Zr2W3Ti3Si8 (Pmm2)

The starting structure is that of TiSi (Pmm2), with 3/8 of the Ti replaced by W and 1/4 of the Ti replaced by Zr in one ordered arrangement.

VASP relaxed the cell in PBE, with PBE PAW potentials (Si, Ti_sv, Zr_sv, W_sv), a 450 eV cutoff, Gaussian smearing of 0.1 eV.

Computing times, on virtual CPUs of a shared server
Method | k-points | One run
PBE (VASP) | 10×4×3 | 3.4 min on 4 CPUs
One run is the wall time to compute the 16-atom cell from scratch, at fixed geometry with those k-points, plus any analysis of its bands, orbitals and charges, which differs between methods.

A machine-learned potential finds that this structure, once disturbed, distorts and gains at least 12 meV per atom. The density of states is a broadened average over interpolated bands, and can be 20% or more from the value at the Fermi level itself. The k-mesh alone can make changes of about 3% in the density of states, so its trend here is hardly resolved.

data_Zr2W3Ti3Si8
_symmetry_space_group_name_H-M 'Pmm2'
_symmetry_Int_Tables_number 25
_cell_length_a 3.136
_cell_length_b 8.072
_cell_length_c 9.992
_cell_angle_alpha 90
_cell_angle_beta 90
_cell_angle_gamma 90
loop_
_atom_site_label
_atom_site_fract_x
_atom_site_fract_y
_atom_site_fract_z
Si1 0 0.2578 0.2939
Si2 0.5 0.2441 0.0555
Si3 0 0.2542 0.8147
Si4 0.5 0.2505 0.5889
Ti1 0 0.5 0.9883
Ti2 0.5 0 0.2248
Ti3 0.5 0 0.7563
Zr1 0 0.5 0.4854
Zr2 0 0 0.4866
W1 0.5 0.5 0.2204
W2 0 0 0.9849
W3 0.5 0.5 0.7536

Formation energy (eV/atom): PBE gives −0.316
Volume per atom (Å³): PBE gives 15.81
Density of states within 0.4 eV of E_F (states/eV per atom): PBE gives 0.56

It has no band gap in PBE. The machine-learned potential PET-MAD-S 1.6 has no result, as it relaxes the parent to another structure.